LiSr2AgP2 (Amm2)

This crystal was built from LiBa2AgP2 (P-6m2) by replacing Ba by Sr, then rearranging the Li and Ag atoms into a pattern of space group Amm2.

We optimised the atoms and lattice with plane-wave r2SCAN in VASP, keeping the symmetry. We then ran G0W0@r2SCAN (VASP) on the result. For comparison we relaxed it with PBEsol (VASP).

Computing times, on virtual CPUs of a shared Intel Xeon server
Method | k-points | One run
r2SCAN (VASP) | 3×3×3 | not given
r2SCAN (GPAW) | 3×3×3 | 6.1 min on 8 CPUs
PBEsol (VASP) | 3×3×3 | not given
MS2 (VASP) | 3×3×3 | not given
TASK (GPAW) | 3×3×3 | 24 min on 6 CPUs
DSH (VASP) | 2×2×2 | not given
HSE06 (Quantum ESPRESSO) | 2×2×2 | not given
G0W0@r2SCAN (VASP) | 2×2×2 | not given
evGW0@r2SCAN (VASP) | 1×1×1 | not given
One run is the wall time to compute the 24-atom cell from scratch, at fixed geometry with those k-points, plus any analysis of its bands, orbitals and charges, which differs between methods. One run of DSH (VASP) leaves out the run for its permittivity.

The G0W0@r2SCAN gap is rough, as its basis and k-mesh aren't fully converged. The formation energy's elemental references include orthorhombic P.

data_LiSr2AgP2
_symmetry_space_group_name_H-M 'Amm2'
_symmetry_Int_Tables_number 38
_cell_length_a 8.213
_cell_length_b 8.77
_cell_length_c 15.187
_cell_angle_alpha 90
_cell_angle_beta 90
_cell_angle_gamma 90
loop_
_atom_site_label
_atom_site_fract_x
_atom_site_fract_y
_atom_site_fract_z
Li1 0 0.2491 0.2495
Li2 0 0 0.0005
Ag1 0 0 0.5
P1 0.5 0.2559 0.248
P2 0.5 0 0.0002
P3 0.5 0 0.5039
P4 0 0 0.6702
P5 0 0.2552 0.4149
P6 0 0 0.1666
Li3 0.5 0 0.6662
Ag2 0.5 0.2479 0.4162
Ag3 0.5 0 0.1681
Sr1 0.2478 0.2497 0.0829
Sr2 0.2502 0 0.8338
Sr3 0.2489 0 0.3338

Property | r2SCAN | G0W0@r2SCAN | PBEsol
Band gap (eV) | 0.83 | 1.30 | 0.46
Formation energy (eV/atom) | −1.021 | n/a | −0.893
Volume per atom (Å³) | 22.79 | n/a | 22.06
Harmonic-mean electron mass (m_e) | 0.336 | n/a | 0.371

In r2SCAN the gap is direct in this ordered cell; the valence edge is mainly P p and Ag d. The self-consistent evGW0@r2SCAN in the program VASP gives a band gap of 1.07 eV.

At 0 K, the machine-learned potential PET-OMat-S finds no imaginary vibration at the zone centre.